Relaxed structures: MgAg6Al

One point defect at a time was put into MgAg6Al: Ag vacancy (site 1 of 2); Ag vacancy (site 2 of 2); N interstitial. The perfect cell has 24 atoms. Its lattice was held, and the atoms relaxed.

MgAg6Al (P-6m2), relaxed in PBEsol:
{"group": "P-6m2", "cell": {"a": 5.718, "c": 4.674}, "sites": [["Ag", "3j", 0.0039, 0.5019, 0], ["Ag", "3k", 0.3339, 0.167, 0.5], ["Al", "1d", "1/3", "2/3", 0.5], ["Mg", "1a", 0, 0, 0]]}

A neutral Ag vacancy (site 1 of 2) in MgAg6Al (P-6m2), 24-atom cell, relaxed in r2SCAN:
23
Lattice="-2.8843 -4.9958 -4.7168 -2.8843 4.9958 -4.7168 5.7687 0 -4.7168" pbc="T T T"
Ag 0.014 -1.655 -11.794
Ag -2.883 -0.001 -9.457
Ag 1.525 -2.483 -9.45
Mg 0.003 -0.002 -9.434
Ag -1.441 2.497 -9.41
Ag 1.438 2.519 -9.414
Ag -1.462 -4.14 -7.074
Ag 1.45 -4.144 -7.082
Ag -0.04 -1.7 -7.059
Al 2.86 -1.676 -7.056
Al -2.887 -1.639 -7.095
Ag -1.455 0.816 -7.069
Ag 1.44 0.815 -7.073
Ag -4.316 0.884 -7.091
Al -0.017 3.34 -7.075
Mg -2.832 -4.92 -4.704
Ag -2.856 -0.08 -4.701
Mg -0.04 -0.083 -4.729
Ag 2.889 -0.019 -4.708
Ag -1.423 2.504 -4.726
Ag 1.422 2.491 -4.737
Ag -0.03 -1.659 -2.36
Ag -1.437 0.829 -2.358

A neutral Ag vacancy (site 1 of 2) in MgAg6Al (P-6m2), 24-atom cell, relaxed in PBEsol:
23
Lattice="-2.8591 -4.9521 -4.6736 -2.8591 4.9521 -4.6736 5.7182 0 -4.6736" pbc="T T T"
Ag 0.015 -1.642 -11.687
Ag 1.502 -2.46 -9.361
Ag -2.857 0 -9.37
Mg 0.003 -0.002 -9.347
Ag -1.428 2.475 -9.324
Ag 1.428 2.497 -9.328
Ag -1.448 -4.104 -7.01
Ag 1.436 -4.107 -7.016
Ag -0.038 -1.687 -6.994
Al 2.841 -1.661 -6.995
Al -2.859 -1.63 -7.026
Ag -1.444 0.81 -7.004
Ag 1.429 0.808 -7.007
Ag -4.276 0.876 -7.027
Al -0.013 3.309 -7.01
Mg -2.809 -4.876 -4.664
Ag -2.837 -0.071 -4.66
Mg -0.04 -0.082 -4.683
Ag 2.864 -0.018 -4.665
Ag -1.412 2.481 -4.682
Ag 1.411 2.467 -4.693
Ag -0.028 -1.646 -2.337
Ag -1.428 0.825 -2.337

A neutral Ag vacancy (site 2 of 2) in MgAg6Al (P-6m2), 24-atom cell, relaxed in r2SCAN:
23
Lattice="-2.8843 -4.9958 -4.7168 -2.8843 4.9958 -4.7168 5.7687 0 -4.7168" pbc="T T T"
Ag 1.433 0.844 -11.78
Mg -0.051 0.013 -9.504
Mg 2.848 -4.958 -9.363
Ag -1.46 -2.47 -9.43
Ag 1.442 -2.486 -9.421
Ag -2.895 -0.005 -9.446
Ag 1.402 2.521 -9.434
Ag -1.375 -4.179 -7.078
Al -2.872 -1.673 -7.075
Ag 0.047 -1.715 -7.073
Al 2.884 -1.709 -7.098
Ag -1.427 0.847 -7.086
Ag 1.447 0.816 -7.079
Ag 4.322 0.813 -7.064
Ag -2.868 3.335 -7.071
Ag 2.87 3.333 -7.088
Al 0.037 3.353 -7.053
Ag 1.455 -2.498 -4.758
Ag -1.475 -2.497 -4.721
Ag -2.891 -0.016 -4.73
Mg -0.003 0.002 -4.717
Ag 2.891 -0.011 -4.676
Ag -1.432 2.512 -4.704

A neutral Ag vacancy (site 2 of 2) in MgAg6Al (P-6m2), 24-atom cell, relaxed in PBEsol:
23
Lattice="-2.8591 -4.9521 -4.6736 -2.8591 4.9521 -4.6736 5.7182 0 -4.6736" pbc="T T T"
Ag 1.426 0.837 -11.674
Ag -2.867 -0.003 -9.363
Mg -0.046 0.012 -9.413
Mg 2.826 -4.919 -9.281
Ag -1.446 -2.45 -9.344
Ag 1.428 -2.468 -9.331
Ag 1.396 2.496 -9.347
Ag -1.368 -4.139 -7.014
Al -2.847 -1.657 -7.01
Ag 0.041 -1.698 -7.007
Al 2.851 -1.691 -7.029
Ag -1.418 0.84 -7.021
Ag 1.435 0.814 -7.014
Ag 4.282 0.808 -7
Ag -2.847 3.303 -7.007
Al 0.031 3.329 -6.992
Ag 2.847 3.299 -7.021
Ag -1.46 -2.475 -4.677
Ag 1.443 -2.478 -4.713
Ag -2.865 -0.016 -4.685
Mg -0.001 0 -4.674
Ag -1.419 2.489 -4.662
Ag 2.868 -0.011 -4.635

A neutral N interstitial in MgAg6Al (P-6m2), 24-atom cell, relaxed in r2SCAN:
25
Lattice="-2.8843 -4.9958 -4.7168 -2.8843 4.9958 -4.7168 5.7687 0 -4.7168" pbc="T T T"
Ag 1.407 0.819 -11.791
Ag -0.068 -1.623 -11.74
Ag -1.438 0.845 -11.735
Ag -1.498 -2.47 -9.357
Ag 1.41 -2.507 -9.389
Ag 2.859 -0.069 -9.412
Ag -2.972 -0.042 -9.406
Mg -0.035 -0.041 -9.386
Ag -1.439 2.451 -9.426
Ag 1.394 2.334 -9.28
Al 2.878 -1.692 -7.115
Ag -1.48 0.736 -7.059
Ag -2.695 3.256 -7.149
Ag -1.468 -4.131 -7.007
Ag 0.027 -1.678 -7.022
Al -2.914 -1.649 -7.036
Ag 1.431 0.811 -6.999
Al 0.008 3.287 -6.957
N 4.155 -0.911 -6.035
Mg 5.605 -0.084 -4.776
Ag -1.516 -2.53 -4.691
Mg -0.065 -0.021 -4.711
Ag -1.467 2.495 -4.723
Ag 2.719 0.008 -4.516
Ag -1.421 1.047 -2.416

A neutral N interstitial in MgAg6Al (P-6m2), 24-atom cell, relaxed in PBEsol:
25
Lattice="-2.8591 -4.9521 -4.6736 -2.8591 4.9521 -4.6736 5.7182 0 -4.6736" pbc="T T T"
Ag 1.401 0.82 -11.675
Ag -0.063 -1.608 -11.628
Ag -1.434 0.834 -11.624
Ag -1.487 -2.45 -9.274
Ag 1.394 -2.489 -9.306
Ag 2.834 -0.066 -9.327
Ag -2.937 -0.037 -9.317
Mg -0.031 -0.034 -9.297
Ag -1.425 2.436 -9.334
Ag 1.391 2.332 -9.203
Al 2.816 -1.695 -7.067
Ag -2.688 3.222 -7.071
Ag 0.016 -1.668 -6.958
Al -2.891 -1.637 -6.973
Ag -1.461 0.732 -6.991
Ag -1.455 -4.106 -6.95
Ag 1.425 0.807 -6.938
Al 0.004 3.259 -6.904
N 4.111 -0.91 -5.99
Ag -1.496 -2.509 -4.653
Mg 5.58 -0.069 -4.713
Mg -0.058 -0.021 -4.659
Ag -1.456 2.473 -4.674
Ag 2.712 0.011 -4.491
Ag -1.417 1.025 -2.384
